Relaxed structures: YNi2Ge2

Superlattices of YNi2Ge2 and YNi2Si2 were built with (110) interfaces. Each has n planes of Ge and then n of Si, and n was varied. Each stands free: its atoms and lattice relaxed, so the two kinds of layer share one in-plane lattice. The two pure crystals are given unstrained, in the same structure.

YNi2Ge2 (P4/nmm), relaxed in HSE12s:
{"group": "P4/nmm", "origin": 2, "cell": {"a": 4.08, "c": 9.405}, "sites": [["Ge", "2b", 0.25, 0.75, 0.5], ["Ge", "2c", 0.25, 0.25, 0.1243], ["Ni", "2a", 0.25, 0.75, 0], ["Ni", "2c", 0.25, 0.25, 0.3759], ["Y", "2c", 0.25, 0.25, 0.7534]]}

YNi2SiGe (P4/nmm), 1 + 1 superlattice, relaxed in PBEsol:
{"group": "P4/nmm", "origin": 2, "cell": {"a": 3.947, "c": 9.576}, "sites": [["Ge", "2c", 0.25, 0.25, 0.8653], ["Ni", "2a", 0.25, 0.75, 0], ["Ni", "2c", 0.25, 0.25, 0.62], ["Si", "2b", 0.25, 0.75, 0.5], ["Y", "2c", 0.25, 0.25, 0.2555]]}

YNi2SiGe (P4/nmm), 1 + 1 superlattice, relaxed in r2SCAN+rVV10:
{"group": "P4/nmm", "origin": 2, "cell": {"a": 3.955, "c": 9.613}, "sites": [["Ge", "2c", 0.25, 0.25, 0.8657], ["Ni", "2a", 0.25, 0.75, 0], ["Ni", "2c", 0.25, 0.25, 0.6198], ["Si", "2b", 0.25, 0.75, 0.5], ["Y", "2c", 0.25, 0.25, 0.2555]]}

YNi2SiGe (P4/nmm), 1 + 1 superlattice, relaxed in HSE06:
{"group": "P4/nmm", "origin": 2, "cell": {"a": 3.987, "c": 9.524}, "sites": [["Ge", "2c", 0.25, 0.25, 0.8678], ["Ni", "2a", 0.25, 0.75, 0], ["Ni", "2c", 0.25, 0.25, 0.6178], ["Si", "2b", 0.25, 0.75, 0.5], ["Y", "2c", 0.25, 0.25, 0.2549]]}

YNi2SiGe (P4/nmm), 1 + 1 superlattice, relaxed in HSE12s:
{"group": "P4/nmm", "origin": 2, "cell": {"a": 3.996, "c": 9.441}, "sites": [["Ge", "2c", 0.25, 0.25, 0.8695], ["Ni", "2a", 0.25, 0.75, 0], ["Ni", "2c", 0.25, 0.25, 0.6167], ["Si", "2b", 0.25, 0.75, 0.5], ["Y", "2c", 0.25, 0.25, 0.2535]]}

YNi2SiGe (Pma2), 2 + 2 superlattice, relaxed in PBEsol:
{"group": "Pma2", "cell": {"a": 5.618, "b": 9.448, "c": 5.633}, "sites": [["Ge", "2b", 0, 0.5, 0.4964], ["Ge", "2c", 0.25, 0.8701, 0.7499], ["Ni", "2a", 0, 0, 0.0086], ["Ni", "2a", 0, 0, 0.4906], ["Ni", "2c", 0.25, 0.3693, 0.2409], ["Ni", "2c", 0.25, 0.6221, 0.7601], ["Si", "2b", 0, 0.5, 0.0043], ["Si", "2c", 0.25, 0.1281, 0.2494], ["Y", "2c", 0.25, 0.2501, 0.7504], ["Y", "2c", 0.25, 0.7511, 0.2493]]}

YNi2SiGe (Pma2), 2 + 2 superlattice, relaxed in r2SCAN+rVV10:
{"group": "Pma2", "cell": {"a": 5.63, "b": 9.482, "c": 5.647}, "sites": [["Ge", "2b", 0, 0.5, 0.4958], ["Ge", "2c", 0.25, 0.8701, 0.7499], ["Ni", "2a", 0, 0, 0.0085], ["Ni", "2a", 0, 0, 0.4907], ["Ni", "2c", 0.25, 0.3692, 0.2409], ["Ni", "2c", 0.25, 0.6213, 0.7602], ["Si", "2b", 0, 0.5, 0.0049], ["Si", "2c", 0.25, 0.1275, 0.2493], ["Y", "2c", 0.25, 0.2503, 0.7504], ["Y", "2c", 0.25, 0.7514, 0.2494]]}

YNi2SiGe (Pma2), 2 + 2 superlattice, relaxed in HSE06:
{"group": "Pma2", "cell": {"a": 5.672, "b": 9.402, "c": 5.689}, "sites": [["Ge", "2b", 0, 0.5, 0.4923], ["Ge", "2c", 0.25, 0.8708, 0.7497], ["Ni", "2a", 0, 0, 0.0062], ["Ni", "2a", 0, 0, 0.4925], ["Ni", "2c", 0.25, 0.3675, 0.2405], ["Ni", "2c", 0.25, 0.617, 0.7611], ["Si", "2b", 0, 0.5, 0.009], ["Si", "2c", 0.25, 0.1222, 0.2491], ["Y", "2c", 0.25, 0.2511, 0.7504], ["Y", "2c", 0.25, 0.7538, 0.2491]]}

YNi2SiGe (Pma2), 2 + 2 superlattice, relaxed in HSE12s:
{"group": "Pma2", "cell": {"a": 5.672, "b": 9.355, "c": 5.689}, "sites": [["Ge", "2b", 0, 0.5, 0.491], ["Ge", "2c", 0.25, 0.8713, 0.7497], ["Ni", "2a", 0, 0, 0.006], ["Ni", "2a", 0, 0, 0.4926], ["Ni", "2c", 0.25, 0.3673, 0.2404], ["Ni", "2c", 0.25, 0.6152, 0.7614], ["Si", "2b", 0, 0.5, 0.0104], ["Si", "2c", 0.25, 0.1205, 0.2491], ["Y", "2c", 0.25, 0.251, 0.7503], ["Y", "2c", 0.25, 0.7547, 0.2491]]}

YNi2Si2 (P4/nmm), relaxed in r2SCAN:
{"group": "P4/nmm", "origin": 2, "cell": {"a": 3.931, "c": 9.485}, "sites": [["Ni", "2a", 0.25, 0.75, 0], ["Ni", "2c", 0.25, 0.25, 0.3738], ["Si", "2b", 0.25, 0.75, 0.5], ["Si", "2c", 0.25, 0.25, 0.1285], ["Y", "2c", 0.25, 0.25, 0.7487]]}

YNi2Si2 (P4/nmm), relaxed in PBEsol:
{"group": "P4/nmm", "origin": 2, "cell": {"a": 3.912, "c": 9.431}, "sites": [["Ni", "2a", 0.25, 0.75, 0], ["Ni", "2c", 0.25, 0.25, 0.3735], ["Si", "2b", 0.25, 0.75, 0.5], ["Si", "2c", 0.25, 0.25, 0.1293], ["Y", "2c", 0.25, 0.25, 0.7488]]}

YNi2Si2 (P4/nmm), relaxed in r2SCAN+rVV10:
{"group": "P4/nmm", "origin": 2, "cell": {"a": 3.921, "c": 9.465}, "sites": [["Ni", "2a", 0.25, 0.75, 0], ["Ni", "2c", 0.25, 0.25, 0.3736], ["Si", "2b", 0.25, 0.75, 0.5], ["Si", "2c", 0.25, 0.25, 0.1288], ["Y", "2c", 0.25, 0.25, 0.7488]]}

YNi2Si2 (P4/nmm), relaxed in HSE06:
{"group": "P4/nmm", "origin": 2, "cell": {"a": 3.943, "c": 9.395}, "sites": [["Ni", "2a", 0.25, 0.75, 0], ["Ni", "2c", 0.25, 0.25, 0.3748], ["Si", "2b", 0.25, 0.75, 0.5], ["Si", "2c", 0.25, 0.25, 0.1267], ["Y", "2c", 0.25, 0.25, 0.7488]]}

YNi2Si2 (P4/nmm), relaxed in HSE12s:
{"group": "P4/nmm", "origin": 2, "cell": {"a": 3.95, "c": 9.323}, "sites": [["Ni", "2a", 0.25, 0.75, 0], ["Ni", "2c", 0.25, 0.25, 0.3755], ["Si", "2b", 0.25, 0.75, 0.5], ["Si", "2c", 0.25, 0.25, 0.1245], ["Y", "2c", 0.25, 0.25, 0.7498]]}
